Relaxed structures: W3MoS2Se6

Biaxial strain was applied to W3MoS2Se6 in the (0001) plane. Positive strain is tensile. The atoms and the rest of the lattice relaxed, so that the only stress is the imposed one.

W3MoS2Se6 (P3m1), -1.6% biaxial strain in the (0001) plane, relaxed in PBE+D3(BJ) (VASP):
{"group": "P3m1", "cell": {"a": 3.195, "c": 25.37}, "sites": [["Mo", "1b", "1/3", "2/3", 0.622], ["S", "1b", "1/3", "2/3", 0.9385], ["S", "1c", "2/3", "1/3", 0.5614], ["Se", "1b", "1/3", "2/3", 0.3098], ["Se", "1b", "1/3", "2/3", 0.4453], ["Se", "1b", "1/3", "2/3", 0.8093], ["Se", "1c", "2/3", "1/3", 0.0552], ["Se", "1c", "2/3", "1/3", 0.1907], ["Se", "1c", "2/3", "1/3", 0.6897], ["W", "1b", "1/3", "2/3", 0.123], ["W", "1c", "2/3", "1/3", 0.3776], ["W", "1c", "2/3", "1/3", 0.8775]]}

W3MoS2Se6 (P3m1), -0.8% biaxial strain in the (0001) plane, relaxed in PBE+D3(BJ) (VASP):
{"group": "P3m1", "cell": {"a": 3.221, "c": 25.294}, "sites": [["Mo", "1b", "1/3", "2/3", 0.622], ["S", "1b", "1/3", "2/3", 0.9383], ["S", "1c", "2/3", "1/3", 0.5616], ["Se", "1b", "1/3", "2/3", 0.31], ["Se", "1b", "1/3", "2/3", 0.4451], ["Se", "1b", "1/3", "2/3", 0.8095], ["Se", "1c", "2/3", "1/3", 0.0554], ["Se", "1c", "2/3", "1/3", 0.1906], ["Se", "1c", "2/3", "1/3", 0.6895], ["W", "1b", "1/3", "2/3", 0.123], ["W", "1c", "2/3", "1/3", 0.3775], ["W", "1c", "2/3", "1/3", 0.8775]]}

W3MoS2Se6 (P3m1), +0.8% biaxial strain in the (0001) plane, relaxed in PBE+D3(BJ) (VASP):
{"group": "P3m1", "cell": {"a": 3.273, "c": 25.143}, "sites": [["Mo", "1b", "1/3", "2/3", 0.6221], ["S", "1b", "1/3", "2/3", 0.9379], ["S", "1c", "2/3", "1/3", 0.5619], ["Se", "1b", "1/3", "2/3", 0.3103], ["Se", "1b", "1/3", "2/3", 0.4447], ["Se", "1b", "1/3", "2/3", 0.8098], ["Se", "1c", "2/3", "1/3", 0.0559], ["Se", "1c", "2/3", "1/3", 0.1902], ["Se", "1c", "2/3", "1/3", 0.6892], ["W", "1b", "1/3", "2/3", 0.123], ["W", "1c", "2/3", "1/3", 0.3775], ["W", "1c", "2/3", "1/3", 0.8774]]}

W3MoS2Se6 (P3m1), +1.6% biaxial strain in the (0001) plane, relaxed in PBE+D3(BJ) (VASP):
{"group": "P3m1", "cell": {"a": 3.299, "c": 25.069}, "sites": [["Mo", "1b", "1/3", "2/3", 0.6221], ["S", "1b", "1/3", "2/3", 0.9377], ["S", "1c", "2/3", "1/3", 0.5621], ["Se", "1b", "1/3", "2/3", 0.3105], ["Se", "1b", "1/3", "2/3", 0.4445], ["Se", "1b", "1/3", "2/3", 0.81], ["Se", "1c", "2/3", "1/3", 0.0561], ["Se", "1c", "2/3", "1/3", 0.19], ["Se", "1c", "2/3", "1/3", 0.6891], ["W", "1b", "1/3", "2/3", 0.123], ["W", "1c", "2/3", "1/3", 0.3775], ["W", "1c", "2/3", "1/3", 0.8774]]}

W3MoS2Se6 (P3m1), +1.6% biaxial strain in the (0001) plane, other dimensions held, relaxed in PBE+D3(BJ) (VASP):
{"group": "P3m1", "cell": {"a": 3.299, "c": 25.218}, "sites": [["Mo", "1b", "1/3", "2/3", 0.6221], ["S", "1b", "1/3", "2/3", 0.9374], ["S", "1c", "2/3", "1/3", 0.5624], ["Se", "1b", "1/3", "2/3", 0.3109], ["Se", "1b", "1/3", "2/3", 0.4441], ["Se", "1b", "1/3", "2/3", 0.8103], ["Se", "1c", "2/3", "1/3", 0.0564], ["Se", "1c", "2/3", "1/3", 0.1897], ["Se", "1c", "2/3", "1/3", 0.6887], ["W", "1b", "1/3", "2/3", 0.1231], ["W", "1c", "2/3", "1/3", 0.3775], ["W", "1c", "2/3", "1/3", 0.8774]]}
